Relaxed structures: GaP

In GaP, one P atom in 16 was replaced by Si, As or Se. All runs used one cell of 32 atoms, in which the atoms and the lattice relaxed.

As substituting for P in GaP (F-43m), 1 in 16, relaxed in PBE (VASP):
{"group": "I-43m", "cell": {"a": 11.036}, "sites": [["As", "2a", 0, 0, 0], ["Ga", "8c", 0.1285, 0.1285, 0.8715], ["Ga", "24g", 0.1245, 0.1245, 0.3751], ["P", "6b", 0, 0, 0.5], ["P", "24g", 0, 0.251, 0.251]]}
